Computed properties of CrMnAl (I4mm)

The starting structure is a calculated one from the Alexandria database (agm003160534).

PBEsol: plane-wave DFT (our DFT code), gave the structure
HSE06: hybrid DFT (our DFT code), at the PBEsol geometry
MACE-MPA-0: machine-learned potential, relaxed for itself
HISS: hybrid DFT (our DFT code), at the PBEsol geometry

Computing times, on virtual CPUs of a shared AMD EPYC server
Method | k-points | One run
PBEsol (our DFT code) | 14×14×14 | 31 s on 1 CPU
r2SCAN (VASP) | 14×14×14 | not given
MS1 (VASP) | 14×14×14 | not given
HSE06 (our DFT code) | 13×13×13 | 48 s on 6 CPUs
HISS (our DFT code) | 13×13×13 | 57 s on 6 CPUs
MACE-MPA-0 | n/a | under 1 s on 1 CPU
PBEsol+DMFT (w2dynamics) | 12×12×12 | not given
One run is the wall time to compute the 3-atom cell from scratch, at fixed geometry with those k-points, plus any analysis of its bands, orbitals and charges, which differs between methods. DMFT's k-points and times are for primitive cells, which can have fewer atoms, and one run covers its bands and all the iterations of its loop.

The properties listed below are for a state with no moment on Cr or Mn. The formation energy's elemental references include antiferromagnetic fcc Mn. The Fermi velocity is from interpolated bands, which at times puts it 10 to 20% too low. HSE06 tends to make a metal's bands too wide and its moments too large, so a GGA is often nearer to measurement. HISS tends to make a metal's bands too wide and its moments too large, so a GGA is often nearer to measurement. HISS is a doubly range-separated hybrid on PBE, with exact exchange only at middle range. The density of states is a broadened average over interpolated bands, and can be 20% or more from the value at the Fermi level itself.

The crystal is tetragonal (I4mm). Its primitive cell in fractional coordinates:
a, b, c = 2.832, 2.832, 4.798 Å; α, β, γ = 107.17°, 72.83°, 90°
Al 0.6837 0.3163 0.6326
Cr 0.9995 0.0005 0.001
Mn 0.3614 0.6386 0.2772

Formation energy (eV/atom): PBEsol gives −0.238, MACE-MPA-0 gives −0.242
Volume per atom (Å³): PBEsol gives 11.66, MACE-MPA-0 gives 12.18
Bulk modulus (GPa): PBEsol gives 214, MACE-MPA-0 gives 150
Density of states at E_F (states/eV per atom): PBEsol gives 0.51, HSE06 gives 0.41, HISS gives 0.41
Shear modulus (GPa): PBEsol gives 141, MACE-MPA-0 gives 99
Debye temperature from elasticity (K): PBEsol gives 685, MACE-MPA-0 gives 578
Highest phonon at Γ (cm⁻¹): PBEsol gives 430, MACE-MPA-0 gives 320
Mean Fermi velocity (10⁵ m/s): PBEsol gives 3.3, HSE06 gives 4.2, HISS gives 3.8

It has no band gap in PBEsol, and the states at the Fermi level are mainly Cr d and Mn d. It has none in HSE06 or HISS either. Dynamical mean-field theory (PBEsol+DMFT in w2dynamics; U = 4.5 eV and J = 0.7 eV on Cr d; U = 6 eV and J = 0.76 eV on Mn d) describes the paramagnet at 600 K. Such results depend on U and J. The paramagnet is a Fermi liquid. It has a mass enhancement of 1.3 and no large unscreened d moment.

At 0 K, PBEsol finds no imaginary vibration at the zone centre.